Crystal record: Zn4GaAl (Pmmm)

The starting structure is a calculated one from the Alexandria database (agm005752780).

We optimised the atoms and lattice with plane-wave r2SCAN, keeping the symmetry. For comparison we relaxed it with PBEsol.

Computing times, on virtual CPUs of a shared AMD EPYC server
Method | k-points | One run
r2SCAN | 14×10×5 | 41 s on 1 CPU
PBEsol | 14×10×5 | 29 s on 1 CPU
r2SCAN+SOC | 14×10×5 | 49 s on 2 CPUs
HSE06 | 11×8×4 | 43 s on 4 CPUs
One run is the wall time to compute the 6-atom cell from scratch, at fixed geometry with those k-points, plus any analysis of its bands, orbitals and charges, which differs between methods.

The plasma energy is the unscreened one, from the bands' slopes on the Fermi surface, which was sampled on a fine grid of its own, and not on the k-mesh. It is not the plasmon's energy, which is shifted by transitions between bands. Among metals that have been measured, Drude fits to optical data mostly come within 10% of such values for simple and noble metals. They are up to about 40% lower for transition metals and their compounds, and lower still for strongly correlated ones. The mean over directions is a root mean square. The product ρλ of resistivity and mean free path follows from the Fermi surface alone, which was sampled on a fine grid of its own, and not on the k-mesh. It assumes one mean free path λ for all electrons, and gives neither ρ nor λ by itself. The smaller it is, the less resistivity a thin film's or wire's surfaces add. As a guide to real films it is rough: among metals that have been measured, fits to resistivity against thickness match it for some, and are larger for most, at times tenfold. The mean over directions is a harmonic one.

Orthorhombic, Pmmm (No. 47), with a = 2.912 Å, b = 3.906 Å, c = 8.021 Å
Al 1h (1/2, 1/2, 1/2)
Zn 2q (0, 0, 0.334), 2t (1/2, 1/2, 0.168)
Ga 1a (0, 0, 0)

Formation energy (eV/atom): r2SCAN gives 0.056, PBEsol gives 0.031
Volume per atom (Å³): r2SCAN gives 15.21, PBEsol gives 15.07
Drude plasma energy (mean over directions), in eV: r2SCAN gives 10.33, PBEsol gives 10.33
Resistivity times mean free path, ρλ (mean over directions), in 10⁻¹⁶ Ω m²: r2SCAN gives 7.45, PBEsol gives 7.06

It has no band gap in r2SCAN. It has none in HSE06 either.

At 0 K, PBEsol finds an imaginary vibration in a supercell of 360 atoms, which may only come from too few k-points. In r2SCAN it is unstable against its elements.